Computed properties of ScBiTi2O6 (P4/mmm)

ScBiTi2O6 was derived from ScBiFe2O6 (P2/m; itself made from BiFeO3 by substitution) by replacing Fe by Ti.

Method
The geometry is from PBEsol (VASP, 520 eV cutoff) under symmetry constraints. Values from the machine-learned potential PET-OMat-S follow a separate relaxation.

Computing times, on virtual CPUs of a shared server
Method | k-points | One run
PBEsol (VASP) | 9×6×6 | 4.5 min on 2 CPUs
r2SCAN (VASP) | 9×6×6 | 9 min on 4 CPUs
PET-OMat-S | n/a | under 1 s on 1 CPU
One run is the wall time to compute the 10-atom cell from scratch, at fixed geometry with those k-points, plus any analysis of its bands, orbitals and charges, which differs between methods.

A machine-learned potential finds that this structure, once disturbed, distorts and gains at least 239 meV per atom. The density of states is a broadened average over interpolated bands, and can be 20% or more from the value at the Fermi level itself. PBEsol often misses the gap of magnetic compounds like this one. The spins were started parallel, and another order may lie lower.

Structure
data_ScBiTi2O6
_symmetry_space_group_name_H-M 'P4/mmm'
_symmetry_Int_Tables_number 123
_cell_length_a 5.488
_cell_length_b 5.488
_cell_length_c 3.837
_cell_angle_alpha 90
_cell_angle_beta 90
_cell_angle_gamma 90
loop_
_atom_site_label
_atom_site_fract_x
_atom_site_fract_y
_atom_site_fract_z
O1 0.2631 0.2631 0.5
O2 0 0.5 0
Sc1 0.5 0.5 0
Ti1 0 0.5 0.5
Bi1 0 0 0

Properties
Property | PBEsol | PET-OMat-S
Formation energy (eV/atom) | −2.425 | n/a
Spin moment per atom (μB) | 0.04 | n/a
Volume per atom (Å³) | 11.56 | 11.94
Density of states at E_F (states/eV per atom) | 0.78 | n/a

It has no band gap in PBEsol, and the states at the Fermi level are mainly Sc d and Ti d.

Stability
At 0 K, PET-OMat-S finds it unstable, with imaginary vibration at the zone centre (down to 226i cm⁻¹).